Relaxed structures: MnFe8Pd3

In MnFe8Pd3, every Pd atom was replaced by Ni or Pt. Each began in the structure of MnFe8Pd3, and the atoms and the lattice relaxed within its symmetry.

MnFe8Pd3 (Pmmm), spin-polarized, relaxed in r2SCAN (our DFT code):
{"group": "Pmmm", "cell": {"a": 4.135, "b": 4.172, "c": 9.145}, "sites": [["Fe", "1f", 0.5, 0.5, 0], ["Fe", "1g", 0, 0.5, 0.5], ["Fe", "2r", 0, 0.5, 0.1642], ["Fe", "2s", 0.5, 0, 0.166], ["Fe", "2t", 0.5, 0.5, 0.3212], ["Mn", "1d", 0.5, 0, 0.5], ["Pd", "1a", 0, 0, 0], ["Pd", "2q", 0, 0, 0.3317]]}

MnFe8Pd3 (Pmmm), spin-polarized, relaxed in MS1 (VASP):
{"group": "Pmmm", "cell": {"a": 4.104, "b": 4.12, "c": 9.173}, "sites": [["Fe", "1f", 0.5, 0.5, 0], ["Fe", "1g", 0, 0.5, 0.5], ["Fe", "2r", 0, 0.5, 0.165], ["Fe", "2s", 0.5, 0, 0.1661], ["Fe", "2t", 0.5, 0.5, 0.3232], ["Mn", "1d", 0.5, 0, 0.5], ["Pd", "1a", 0, 0, 0], ["Pd", "2q", 0, 0, 0.3316]]}

MnFe8Pd3 (Pmmm), spin-polarized, relaxed in HSE06 (our DFT code):
{"group": "Pmmm", "cell": {"a": 4.125, "b": 4.159, "c": 9.781}, "sites": [["Fe", "1f", 0.5, 0.5, 0], ["Fe", "1g", 0, 0.5, 0.5], ["Fe", "2r", 0, 0.5, 0.1599], ["Fe", "2s", 0.5, 0, 0.1675], ["Fe", "2t", 0.5, 0.5, 0.3195], ["Mn", "1d", 0.5, 0, 0.5], ["Pd", "1a", 0, 0, 0], ["Pd", "2q", 0, 0, 0.3301]]}

MnFe8Ni3 (Pmmm), spin-polarized, relaxed in MS1 (VASP):
{"group": "Pmmm", "cell": {"a": 4.034, "b": 4.066, "c": 8.463}, "sites": [["Fe", "1f", 0.5, 0.5, 0], ["Fe", "1g", 0, 0.5, 0.5], ["Fe", "2r", 0, 0.5, 0.1661], ["Fe", "2s", 0.5, 0, 0.1663], ["Fe", "2t", 0.5, 0.5, 0.3286], ["Mn", "1d", 0.5, 0, 0.5], ["Ni", "1a", 0, 0, 0], ["Ni", "2q", 0, 0, 0.3317]]}

MnFe8Ni3 (Pmmm), spin-polarized, relaxed in HSE06 (our DFT code) (doubtful):
{"group": "Pmmm", "cell": {"a": 4.084, "b": 4.125, "c": 8.922}, "sites": [["Fe", "1f", 0.5, 0.5, 0], ["Fe", "1g", 0, 0.5, 0.5], ["Fe", "2r", 0, 0.5, 0.1633], ["Fe", "2s", 0.5, 0, 0.1643], ["Fe", "2t", 0.5, 0.5, 0.3198], ["Mn", "1d", 0.5, 0, 0.5], ["Ni", "1a", 0, 0, 0], ["Ni", "2q", 0, 0, 0.3302]]}

MnFe8Pt3 (Pmmm), spin-polarized, not the ground state, relaxed in r2SCAN (our DFT code) (doubtful: it relaxed to a cell whose proportions differ from the given one's by over 8%):
{"group": "Pmmm", "cell": {"a": 3.958, "b": 3.961, "c": 10.193}, "sites": [["Fe", "1f", 0.5, 0.5, 0], ["Fe", "1g", 0, 0.5, 0.5], ["Fe", "2r", 0, 0.5, 0.1635], ["Fe", "2s", 0.5, 0, 0.1648], ["Fe", "2t", 0.5, 0.5, 0.3212], ["Mn", "1d", 0.5, 0, 0.5], ["Pt", "1a", 0, 0, 0], ["Pt", "2q", 0, 0, 0.3306]]}

MnFe8Pt3 (Pmmm), spin-polarized, not the ground state, relaxed in HSE06 (our DFT code) (doubtful):
{"group": "Pmmm", "cell": {"a": 3.417, "b": 3.966, "c": 12.285}, "sites": [["Fe", "1f", 0.5, 0.5, 0], ["Fe", "1g", 0, 0.5, 0.5], ["Fe", "2r", 0, 0.5, 0.1661], ["Fe", "2s", 0.5, 0, 0.1658], ["Fe", "2t", 0.5, 0.5, 0.3328], ["Mn", "1d", 0.5, 0, 0.5], ["Pt", "1a", 0, 0, 0], ["Pt", "2q", 0, 0, 0.3306]]}

MnFe8Ni3 (Pmmm), held on the lattice of MnFe8Pd3, spin-polarized, relaxed in PBEsol (our DFT code):
{"group": "Pmmm", "cell": {"a": 4.037, "b": 4.059, "c": 9.171}, "sites": [["Fe", "1f", 0.5, 0.5, 0], ["Fe", "1g", 0, 0.5, 0.5], ["Fe", "2r", 0, 0.5, 0.1652], ["Fe", "2s", 0.5, 0, 0.166], ["Fe", "2t", 0.5, 0.5, 0.3268], ["Mn", "1d", 0.5, 0, 0.5], ["Ni", "1a", 0, 0, 0], ["Ni", "2q", 0, 0, 0.3311]]}

MnFe8Ni3 (Pmmm), held on the lattice of MnFe8Pd3, spin-polarized, relaxed in r2SCAN (our DFT code):
{"group": "Pmmm", "cell": {"a": 4.131, "b": 4.17, "c": 9.156}, "sites": [["Fe", "1f", 0.5, 0.5, 0], ["Fe", "1g", 0, 0.5, 0.5], ["Fe", "2r", 0, 0.5, 0.1635], ["Fe", "2s", 0.5, 0, 0.1658], ["Fe", "2t", 0.5, 0.5, 0.3208], ["Mn", "1d", 0.5, 0, 0.5], ["Ni", "1a", 0, 0, 0], ["Ni", "2q", 0, 0, 0.3291]]}

MnFe8Ni3 (Pmmm), held on the lattice of MnFe8Pd3, spin-polarized, relaxed in HSE06 (our DFT code):
{"group": "Pmmm", "cell": {"a": 4.124, "b": 4.159, "c": 9.783}, "sites": [["Fe", "1f", 0.5, 0.5, 0], ["Fe", "1g", 0, 0.5, 0.5], ["Fe", "2r", 0, 0.5, 0.1593], ["Fe", "2s", 0.5, 0, 0.1614], ["Fe", "2t", 0.5, 0.5, 0.3145], ["Mn", "1d", 0.5, 0, 0.5], ["Ni", "1a", 0, 0, 0], ["Ni", "2q", 0, 0, 0.3269]]}
